Relaxed structures: BaO

In BaO, one Ba atom in 16 was replaced by Ca, Sr or La. All runs used one cell of 32 atoms, in which the atoms and the lattice relaxed.

Ca substituting for Ba in BaO (Fm-3m), 1 in 16, relaxed in PBE (VASP):
{"group": "Im-3m", "cell": {"a": 11.064}, "sites": [["Ba", "6b", 0, 0, 0.5], ["Ba", "24h", 0, 0.247, 0.247], ["Ca", "2a", 0, 0, 0], ["O", "8c", 0.25, 0.25, 0.25], ["O", "12d", 0, 0.25, 0.5], ["O", "12e", 0, 0, 0.2357]]}

Sr substituting for Ba in BaO (Fm-3m), 1 in 16, relaxed in PBE (VASP):
{"group": "Im-3m", "cell": {"a": 11.101}, "sites": [["Ba", "6b", 0, 0, 0.5], ["Ba", "24h", 0, 0.2485, 0.2485], ["O", "8c", 0.25, 0.25, 0.25], ["O", "12d", 0, 0.25, 0.5], ["O", "12e", 0, 0, 0.2428], ["Sr", "2a", 0, 0, 0]]}

La substituting for Ba in BaO (Fm-3m), 1 in 16, spin-polarized, relaxed in PBE (VASP):
{"group": "Im-3m", "cell": {"a": 11.08}, "sites": [["Ba", "6b", 0, 0, 0.5], ["Ba", "24h", 0, 0.2494, 0.2494], ["La", "2a", 0, 0, 0], ["O", "8c", 0.25, 0.25, 0.25], ["O", "12d", 0, 0.25, 0.5], ["O", "12e", 0, 0, 0.2282]]}
